Relaxed structures: MoNiSi

Films of MoNiSi with (110) faces were cut to different thicknesses. Each has the bulk's composition, and bare surfaces. Indices refer to the conventional cell of the ordered crystal (F-43m). The in-plane lattice was held at the bulk's, and all atoms relaxed.

The (110) surface of MoNiSi (F-43m), 4.0 Å film, relaxed in PBE:
6
Lattice="5.6042 0 0 0 3.9627 0 0 0 14.9815" pbc="T T F"
Ni 2.865 1.981 6.427
Si 1.292 0 6.495
Mo 4.249 0 6.715
Mo 1.447 1.981 8.267
Si 4.094 1.981 8.487
Ni 0.063 0 8.554

The (110) surface of MoNiSi (F-43m), 5.9 Å film, spin-polarized, relaxed in PBE:
9
Lattice="5.6042 0 0 0 3.9627 0 0 0 16.9631" pbc="T T F"
Si 1.342 0 6.453
Mo 4.266 0 6.496
Ni 2.821 1.981 6.621
Ni 5.601 0 8.482
Mo 1.346 1.981 8.482
Si 4.214 1.981 8.482
Ni 2.821 1.981 10.342
Si 1.342 0 10.51
Mo 4.266 0 10.467
